Relaxed structures: NiZn

The amount of Fe in NiZn was varied, by putting it in place of one Ni atom in cells of 32, 16 and 8 atoms. In each cell the atoms and the lattice relaxed.

Fe substituting for Ni in NiZn (P4/mmm), 6.25% Fe, spin-polarized, relaxed in PBEsol (VASP):
{"group": "I4/mmm", "cell": {"a": 7.554, "c": 12.939}, "sites": [["Fe", "2a", 0, 0, 0], ["Ni", "2b", 0, 0, 0.5], ["Ni", "4c", 0, 0.5, 0], ["Ni", "4d", 0, 0.5, 0.25], ["Ni", "4e", 0, 0, 0.2501], ["Ni", "8f", 0.25, 0.25, 0.25], ["Ni", "8h", 0.2475, 0.2475, 0], ["Zn", "16n", 0, 0.2495, 0.3757], ["Zn", "16n", 0, 0.2515, 0.1266]]}

Fe substituting for Ni in NiZn (P4/mmm), 12.5% Fe, spin-polarized, relaxed in PBEsol (VASP):
{"group": "I4/mmm", "cell": {"a": 7.555, "c": 6.491}, "sites": [["Fe", "2a", 0, 0, 0], ["Ni", "2b", 0, 0, 0.5], ["Ni", "4c", 0, 0.5, 0], ["Ni", "8h", 0.2459, 0.2459, 0], ["Zn", "16n", 0, 0.2511, 0.255]]}

Fe substituting for Ni in NiZn (P4/mmm), 25% Fe, spin-polarized, relaxed in PBEsol (VASP):
{"group": "I4/mmm", "cell": {"a": 5.257, "c": 6.756}, "sites": [["Fe", "2a", 0, 0, 0], ["Ni", "2b", 0, 0, 0.5], ["Ni", "4c", 0, 0.5, 0], ["Zn", "8f", 0.25, 0.25, 0.25]]}
